Relaxed structures: Bi2Sb2SeTe5

One point defect at a time was put into Bi2Sb2SeTe5: Sb vacancy; Sb-on-Te antisite (next to 3 Bi). The perfect cell has 40 atoms. Its lattice was held, and the atoms relaxed.

Bi2Sb2SeTe5 (C2/m), relaxed in LDA (CP2K):
{"group": "C2/m", "cell": {"a": 7.409, "b": 4.279, "c": 19.867, "beta": 97.15}, "sites": [["Bi", "4i", 0.1969, 0.5, 0.0914], ["Sb", "4i", 0.1996, 0, 0.5987], ["Se", "2a", 0, 0, 0], ["Te", "2d", 0, 0.5, 0.5], ["Te", "4i", 0.1051, 0, 0.3154], ["Te", "4i", 0.1066, 0.5, 0.8193]]}

A neutral Sb vacancy in Bi2Sb2SeTe5 (C2/m), 40-atom cell, spin-polarized, relaxed in rVV10 (our DFT code):
39
Lattice="-4.4044 -7.6286 0 -8.7731 -0.0206 0.0113 4.4188 2.5345 -20.3963" pbc="T T T"
Bi -6.565 -3.839 -18.542
Bi -2.177 -3.829 -18.547
Bi -4.362 -0.024 -18.542
Bi 0.024 -0.014 -18.519
Te -4.37 -2.563 -16.735
Te 0.016 -2.555 -16.744
Te -2.17 1.253 -16.738
Te 2.221 1.263 -16.744
Te -8.767 -5.11 -13.921
Te -4.381 -5.139 -13.872
Te -6.6 -1.275 -13.865
Te -2.144 -1.265 -13.872
Sb -6.579 -3.837 -12.174
Sb -2.182 -3.826 -12.182
Sb -4.371 -0.012 -12.174
Sb 0.017 -0.01 -11.913
Te -10.928 -6.363 -10.188
Te -6.62 -6.349 -10.197
Te -8.762 -2.612 -10.188
Te -4.378 -2.558 -10.153
Sb -4.386 -5.024 -8.031
Sb -6.513 -1.325 -8.028
Sb -2.247 -1.319 -8.031
Te -6.663 -3.876 -6.522
Te -2.106 -3.87 -6.525
Te -4.379 0.08 -6.522
Te 0.009 -0.005 -6.396
Te -4.389 -2.552 -3.796
Te -10.964 -6.368 -3.714
Te -6.606 -6.358 -3.721
Te -8.775 -2.578 -3.714
Bi -4.398 -5.063 -1.959
Bi -6.558 -1.3 -1.952
Bi -2.218 -1.288 -1.959
Bi -8.784 -5.1 -1.885
Se 0 0 -0.053
Se -6.586 -3.823 -0.037
Se -2.206 -3.812 -0.043
Se -4.387 -0.013 -0.037

A neutral Sb vacancy in Bi2Sb2SeTe5 (C2/m), 40-atom cell, spin-polarized, relaxed in LDA (CP2K):
39
Lattice="-4.2791 -7.4116 0 -8.5562 -0.0011 0.0008 4.2805 2.4697 -19.713" pbc="T T T"
Bi -6.418 -3.708 -17.939
Bi -2.136 -3.708 -17.939
Bi -4.276 0.001 -17.939
Bi 0.002 -0.001 -17.899
Te -4.277 -2.472 -16.152
Te 0.001 -2.478 -16.155
Te -2.143 1.237 -16.155
Te 2.147 1.238 -16.155
Te -8.556 -4.942 -13.494
Te -4.277 -4.982 -13.433
Te -6.45 -1.217 -13.432
Te -2.103 -1.217 -13.433
Sb -6.42 -3.71 -11.765
Sb -2.133 -3.709 -11.766
Sb -4.276 0.004 -11.765
Sb 0.002 -0.001 -11.521
Te -10.658 -6.158 -9.829
Te -6.452 -6.157 -9.829
Te -8.555 -2.514 -9.829
Te -4.277 -2.472 -9.816
Sb -4.277 -4.881 -7.777
Sb -6.363 -1.267 -7.778
Sb -2.191 -1.267 -7.777
Te -6.499 -3.755 -6.27
Te -2.056 -3.754 -6.269
Te -4.277 0.094 -6.27
Te 0.001 -0.001 -6.155
Te -4.279 -2.471 -3.751
Te -10.682 -6.169 -3.63
Te -6.432 -6.169 -3.63
Te -8.557 -2.487 -3.63
Bi -4.279 -4.903 -1.908
Bi -6.385 -1.255 -1.908
Bi -2.172 -1.254 -1.908
Bi -8.557 -4.942 -1.819
Se -0.001 0 -0.058
Se -6.414 -3.704 -0.041
Se -2.144 -3.703 -0.041
Se -4.278 -0.005 -0.041

A neutral Sb-on-Te antisite (next to 3 Bi) in Bi2Sb2SeTe5 (C2/m), 40-atom cell, relaxed in rVV10 (our DFT code):
40
Lattice="-4.4044 -7.6286 0 -8.7731 -0.0206 0.0113 4.4188 2.5345 -20.3963" pbc="T T T"
Bi -2.179 -3.827 -18.572
Bi -6.566 -3.898 -18.418
Bi -4.311 0.007 -18.418
Bi -0.027 0.015 -18.422
Te -4.358 -2.569 -16.723
Te 0.003 -2.56 -16.728
Te 2.218 1.277 -16.728
Sb -2.168 1.252 -16.614
Te -8.754 -5.117 -13.956
Te -4.393 -5.106 -13.961
Te -2.179 -1.271 -13.961
Te -6.565 -1.295 -13.939
Sb -2.185 -3.824 -12.263
Sb -6.572 -3.829 -12.221
Sb -4.374 -0.023 -12.221
Sb 0.02 -0.012 -12.227
Te -4.376 -2.559 -10.21
Te 0.005 -2.549 -10.215
Te -2.176 1.257 -10.207
Te 2.21 1.27 -10.215
Sb -8.77 -5.108 -8.167
Sb -4.391 -5.098 -8.173
Sb -6.571 -1.292 -8.17
Sb -2.185 -1.277 -8.173
Te -2.192 -3.82 -6.46
Te 0.008 -0.005 -6.455
Te -6.579 -3.832 -6.449
Te -4.375 -0.015 -6.449
Te -10.978 -6.375 -3.668
Te -6.591 -6.366 -3.663
Te -8.777 -2.562 -3.668
Te -4.388 -2.552 -3.674
Bi -6.582 -1.285 -1.905
Bi -8.801 -5.09 -1.836
Bi -4.381 -5.08 -1.841
Bi -2.196 -1.295 -1.841
Se -2.203 -3.814 -0.099
Se -8.784 -7.633 -0.005
Se -4.412 -7.624 -0.011
Se -6.59 -3.834 -0.005

A neutral Sb-on-Te antisite (next to 3 Bi) in Bi2Sb2SeTe5 (C2/m), 40-atom cell, relaxed in LDA (CP2K):
40
Lattice="-4.2791 -7.4116 0 -8.5562 -0.0011 0.0008 4.2805 2.4697 -19.713" pbc="T T T"
Bi -2.138 -3.707 -17.949
Bi -6.416 -3.768 -17.819
Bi -4.224 0.029 -17.819
Bi -0.05 0.029 -17.82
Te -4.266 -2.478 -16.144
Te -0.009 -2.477 -16.144
Te 2.141 1.246 -16.144
Sb -2.137 1.234 -16.049
Te -8.542 -4.95 -13.536
Te -4.29 -4.95 -13.536
Te -6.416 -1.237 -13.521
Te -2.138 -1.221 -13.536
Sb -6.416 -3.704 -11.824
Sb -2.138 -3.707 -11.85
Sb -4.279 -0.003 -11.824
Sb 0.004 -0.002 -11.824
Te -2.139 -6.174 -9.873
Te -4.274 -2.473 -9.873
Te -0.002 -2.473 -9.873
Te -2.138 1.234 -9.876
Sb -8.553 -4.944 -7.906
Sb -4.281 -4.944 -7.906
Sb -6.416 -1.237 -7.9
Sb -2.138 -1.233 -7.906
Te -6.417 -3.71 -6.205
Te -2.138 -3.706 -6.214
Te -4.274 0 -6.205
Te -0.002 0.001 -6.205
Te -10.696 -6.175 -3.576
Te -6.418 -6.177 -3.563
Te -8.559 -2.473 -3.576
Te -4.276 -2.472 -3.576
Bi -8.574 -4.932 -1.772
Bi -4.262 -4.931 -1.772
Bi -2.139 -1.255 -1.772
Bi -6.417 -1.236 -1.834
Se -2.14 -3.706 -0.076
Se -8.553 -7.409 -0.008
Se -4.284 -7.409 -0.009
Se -6.418 -3.711 -0.008
